Crystal record: AgPd7Al (Imm2)

This crystal was modelled from Au8Al (C2/m) by replacing Au by Pd, then replacing 12.5% of the Pd by Ag in an ordered pattern.

We optimised the atoms and lattice with plane-wave r2SCAN in VASP, keeping the symmetry. For comparison we relaxed it with PBEsol (VASP) and the machine-learned potential MACE-MPA-0.

Computing times, on virtual CPUs of a shared Intel Xeon server
Method | k-points | One run
r2SCAN (VASP) | 8×8×8 | 4.4 min on 2 CPUs
PBEsol (VASP) | 8×8×8 | 3 min on 1 CPU
MGGAC (VASP) | 8×8×8 | 3.1 min on 2 CPUs
LAK (VASP) | 8×8×8 | 5.5 min on 2 CPUs
MACE-MPA-0 | n/a | under 1 s on 1 CPU
One run is the wall time to compute the 9-atom cell from scratch, at fixed geometry with those k-points, plus any analysis of its bands, orbitals and charges, which differs between methods.

The density of states is a broadened average over interpolated bands, and can be 20% or more from the value at the Fermi level itself.

The crystal is orthorhombic (Imm2). Its primitive cell in fractional coordinates:
a, b, c = 6.218, 6.218, 3.871 Å; α, β, γ = 108.14°, 108.14°, 84.62°
Al 0.0084 0.9916 0
Ag 0.6651 0.3349 0
Pd 0.329 0.671 0
Pd 0.3256 0.3302 0.3279
Pd 0.6698 0.6744 0.6721
Pd 0.9998 0.3247 0.6623
Pd 0.0003 0.6735 0.3369
Pd 0.6753 0.0001 0.3377
Pd 0.3265 0.9997 0.6631

Property | Method and value
Formation energy (eV/atom) | r2SCAN gives −0.300, PBEsol gives −0.295, MACE-MPA-0 gives −0.288
Volume per atom (Å³) | r2SCAN gives 15.02, PBEsol gives 14.61, MACE-MPA-0 gives 15.48
Bulk modulus (GPa) | MACE-MPA-0 gives 141
Density of states within 0.4 eV of E_F (states/eV per atom) | r2SCAN gives 0.83, PBEsol gives 0.89

It has no band gap in r2SCAN, and the states at the Fermi level are mainly Pd d.

At 0 K, MACE-MPA-0 finds no imaginary vibration in a supercell of 72 atoms. Its r2SCAN energy of mixing from Pd8Al and Ag8Al in the I4/mmm structure is −24 meV/atom.